Relaxed structures: MgCdZnO3

One point defect at a time was put into MgCdZnO3: Zn-on-Mg antisite; O interstitial; F interstitial. The perfect cell has 24 atoms. Its lattice was held, and the atoms relaxed.

A neutral Zn-on-Mg antisite in MgCdZnO3 (P21/m), 24-atom cell, relaxed in r2SCAN (VASP):
24
Lattice="0 -6.1758 0 5.5079 -3.0879 -0.0089 -0.0135 3.0879 7.601" pbc="T T T"
Zn 4.08 -6.953 0.002
Zn 4.08 -3.855 0.002
O 4.923 -5.404 1.115
O 2.334 -6.959 1.233
O 2.334 -3.848 1.233
O 4.883 -2.316 1.157
Zn 3.181 -5.404 2.504
Cd 0.44 -3.862 2.512
Mg 3.174 -2.316 2.497
Cd 0.44 -0.77 2.512
O 3.955 -3.848 3.717
O 3.955 -0.784 3.717
O 1.522 -5.404 3.908
O 1.543 -2.316 3.879
Cd 5.055 -5.404 5.08
Mg 2.316 -3.859 5.095
Cd 5.053 -2.316 5.103
Mg 2.316 -0.773 5.095
O 3.154 -2.316 6.346
O 3.158 0.772 6.344
O 0.615 -3.851 6.437
O 0.615 -0.78 6.437
Zn 1.41 -2.316 7.596
Zn 1.394 0.772 7.584

A neutral Zn-on-Mg antisite in MgCdZnO3 (P21/m), 24-atom cell, relaxed in PBEsol (Quantum ESPRESSO):
24
Lattice="0 -6.1808 0 5.4828 -3.0904 -0.0035 -0.006 3.0904 7.597" pbc="T T T"
Zn 1.409 -5.408 0.011
O 4.902 -5.408 1.125
O 2.325 -6.961 1.227
O 2.325 -3.855 1.227
O 4.88 -2.318 1.152
Zn 3.172 -5.408 2.501
Cd 0.443 -3.864 2.513
Mg 3.169 -2.318 2.488
Cd 0.443 -0.772 2.513
O 3.946 -3.855 3.716
O 3.946 -0.781 3.716
O 1.517 -5.408 3.902
O 1.536 -2.318 3.879
Cd 5.036 -5.408 5.08
Mg 2.307 -3.862 5.101
Cd 5.034 -2.318 5.101
Mg 2.307 -0.774 5.101
O 0.601 -3.856 6.444
O 3.146 -2.318 6.353
O 0.601 -0.779 6.444
O 3.148 0.773 6.352
Zn 4.066 -3.865 7.593
Zn 4.066 -0.771 7.593
Zn 1.391 0.773 7.587

A neutral O interstitial in MgCdZnO3 (P21/m), 24-atom cell, relaxed in r2SCAN (VASP):
25
Lattice="0 -6.1758 0 5.5079 -3.0879 -0.0089 -0.0135 3.0879 7.601" pbc="T T T"
Zn 3.977 -6.886 0.036
O 2.275 -6.886 1.196
O 4.765 -5.303 1.208
O 2.37 -3.798 1.22
O 4.765 -2.294 1.208
Cd 0.423 -3.798 2.37
Mg 3.135 -5.287 2.454
Mg 3.135 -2.309 2.454
Cd 0.377 -0.71 2.518
O 3.888 -6.886 3.582
O 3.891 -3.798 3.706
O 1.529 -5.305 3.757
O 1.529 -2.291 3.757
Cd 4.956 -5.446 4.946
Cd 4.956 -2.151 4.946
Mg 2.382 -0.71 4.901
Mg 2.273 -3.798 5.013
O 0.623 -0.71 5.673
O 3.101 -5.355 6.283
O 3.101 -2.242 6.283
O 0.565 -3.798 6.409
O 0.402 -0.71 7.104
Zn 1.484 -2.327 7.593
Zn 4.078 -0.71 7.582
Zn 1.484 0.907 7.593

A neutral O interstitial in MgCdZnO3 (P21/m), 24-atom cell, relaxed in PBEsol (Quantum ESPRESSO):
25
Lattice="0 -6.1808 0 5.4828 -3.0904 -0.0035 -0.006 3.0904 7.597" pbc="T T T"
Zn 3.962 -6.892 0.026
Zn 1.465 -5.428 0.013
Zn 1.465 -2.175 0.013
O 2.275 -6.892 1.195
O 4.776 -5.302 1.202
O 2.366 -3.801 1.214
O 4.776 -2.3 1.202
Mg 3.131 -5.291 2.446
Cd 0.431 -3.801 2.373
Mg 3.131 -2.312 2.446
Cd 0.381 -0.711 2.529
O 3.879 -6.892 3.577
O 3.879 -3.801 3.71
O 1.523 -5.309 3.758
O 1.523 -2.293 3.758
Cd 4.932 -5.456 4.943
Cd 4.932 -2.146 4.943
Mg 2.377 -0.711 4.913
Mg 2.261 -3.801 5.026
O 0.598 -0.711 5.659
O 3.091 -5.358 6.295
O 3.091 -2.244 6.295
O 0.554 -3.801 6.413
O 0.416 -0.711 7.091
Zn 4.067 -0.711 7.568

A neutral F interstitial in MgCdZnO3 (P21/m), 24-atom cell, spin-polarized, relaxed in r2SCAN (VASP) (doubtful: the cell, or its vacuum, may be too small for this result):
25
Lattice="0 -6.1758 0 5.5079 -3.0879 -0.0089 -0.0135 3.0879 7.601" pbc="T T T"
Zn 4.034 -6.931 0.085
Zn 4.034 -3.876 0.085
O 2.438 -6.455 1.228
O 4.993 -5.404 1.16
O 2.438 -4.353 1.228
O 4.834 -2.316 1.243
F 1.982 -2.316 1.559
Cd 0.574 -3.873 2.52
Cd 0.574 -0.759 2.52
Mg 3.34 -5.404 2.632
Mg 3.387 -2.316 2.739
O 4.032 -3.879 3.761
O 4.032 -0.753 3.761
O 1.61 -5.404 3.97
O 1.589 -2.316 4.024
Cd 5.07 -5.404 5.125
Cd 5.125 -2.316 5.088
Mg 2.37 -3.844 5.156
Mg 2.37 -0.788 5.156
O 3.268 -2.316 6.306
O 0.645 -3.823 6.429
O 0.645 -0.809 6.429
O 3.16 0.772 6.43
Zn 1.214 0.772 7.425
Zn 1.354 -2.316 7.535

A neutral F interstitial in MgCdZnO3 (P21/m), 24-atom cell, spin-polarized, relaxed in PBEsol (Quantum ESPRESSO) (doubtful: the cell, or its vacuum, may be too small for this result):
25
Lattice="0 -6.1808 0 5.4828 -3.0904 -0.0035 -0.006 3.0904 7.597" pbc="T T T"
Zn 1.246 -5.408 0.025
Zn 3.929 -6.95 0.092
Zn 3.929 -3.866 0.092
O 4.963 -5.408 1.174
O 4.845 -2.318 1.212
O 2.383 -6.467 1.272
O 2.383 -4.35 1.272
F 2.09 -2.318 1.407
Cd 0.581 -3.857 2.536
Cd 0.581 -0.778 2.536
Mg 3.321 -5.408 2.652
Mg 3.383 -2.318 2.733
O 4.047 -3.882 3.76
O 4.047 -0.753 3.76
O 1.615 -5.408 3.984
O 1.626 -2.318 3.975
Cd 5.076 -5.408 5.132
Cd 5.125 -2.318 5.079
Mg 2.386 -3.849 5.174
Mg 2.386 -0.787 5.174
O 3.312 -2.318 6.326
O 0.699 -3.805 6.403
O 0.699 -0.831 6.403
O 3.199 0.773 6.422
Zn 1.044 0.773 7.421
